Relaxed structures: AuAgHg6

In AuAgHg6, every Hg atom was replaced by Ga or In. Each began in the structure of AuAgHg6, and the atoms and the lattice relaxed within its symmetry.

AuAgHg6 (R-3m), unstable to distortion according to a learned potential, relaxed in PBE (VASP):
{"group": "R-3m", "cell": {"a": 4.539, "c": 34.713}, "sites": [["Ag", "3a", 0, 0, 0], ["Au", "3b", 0, 0, 0.5], ["Hg", "6c", 0, 0, 0.1313], ["Hg", "6c", 0, 0, 0.2497], ["Hg", "6c", 0, 0, 0.3697]]}

AuAgIn6 (R-3m), unstable to distortion according to a learned potential, relaxed in PBE (VASP):
{"group": "R-3m", "cell": {"a": 4.681, "c": 33.044}, "sites": [["Ag", "3a", 0, 0, 0], ["Au", "3b", 0, 0, 0.5], ["In", "6c", 0, 0, 0.1342], ["In", "6c", 0, 0, 0.2518], ["In", "6c", 0, 0, 0.3654]]}

AuAgIn6 (R-3m), held on the lattice of AuAgHg6, relaxed in PBE (VASP):
{"group": "R-3m", "cell": {"a": 4.538, "c": 34.733}, "sites": [["Ag", "3a", 0, 0, 0], ["Au", "3b", 0, 0, 0.5], ["In", "6c", 0, 0, 0.1332], ["In", "6c", 0, 0, 0.2515], ["In", "6c", 0, 0, 0.3662]]}
